Monoclinic Rb4Al2InGa3 from first principles

This crystal was built from Rb2In3 (I4/mmm) by replacing 83.3% of the In by Al in an ordered pattern, then replacing 60% of the Al by Ga in an ordered pattern.

VASP relaxed the cell in HSE06, with PBE PAW potentials (Al, Ga_d, Rb_sv, In_d), a 450 eV cutoff, Gaussian smearing of 0.1 eV, 25% exact exchange screened at 0.2 1/Å, and energies, forces and stresses corrected to twice the k-points along each axis by r2SCAN's change. A copy was also relaxed with r2SCAN (VASP) and the machine-learned potential PET-OMat-S.

Computing times, on virtual CPUs of a shared Intel Xeon server
Method | k-points | One run
HSE06 (VASP) | 2×2×2 | 4.6 min on 8 CPUs
r2SCAN (VASP) | 5×5×5 | 3.9 min on 6 CPUs
SCAN+rVV10 (VASP) | 5×5×5 | 6.6 min on 4 CPUs
PET-OMat-S | n/a | under 1 s on 1 CPU
One run is the wall time to compute the 10-atom cell from scratch, at fixed geometry with those k-points, plus any analysis of its bands, orbitals and charges, which differs between methods. Semilocal runs correct the energies, forces and stresses of HSE06 (VASP) for a coarse k-mesh, and a single run's time leaves them out.

The HSE06 k-mesh is coarse, which can put its gap about 0.1 eV off.

Property | Method and value
Band gap (eV) | HSE06 gives 0.50, r2SCAN gives 0.29
Formation energy (eV/atom) | HSE06 gives −0.093, r2SCAN gives −0.162, PET-OMat-S gives −0.064
Volume per atom (Å³) | HSE06 gives 32.07, r2SCAN gives 31.55, PET-OMat-S gives 32.80
Bulk modulus (GPa) | PET-OMat-S gives 17

In HSE06 the gap is indirect.

At 0 K, PET-OMat-S finds no imaginary vibration in a supercell of 40 atoms. Its HSE06 energy of mixing from Rb4Al5In and Rb4InGa5 in the Imm2 structure is −17 meV/atom.

The crystal is monoclinic (Cm). Its primitive cell in extended XYZ format, in Å:
10
Lattice="0.0031 0 6.4969 6.3391 0 0.003 -3.168 7.7866 3.2469" pbc="T T T"
Rb 3.161 3.846 6.476
Rb -0.01 3.941 3.226
Rb 3.169 1.744 3.273
Rb 0.001 6.042 6.52
Ga 3.159 5.692 3.184
Ga -0.009 2.094 6.431
Ga 1.886 0 6.467
Al 4.471 0 6.492
Al 0.023 0 4.697
In 0.02 0 1.968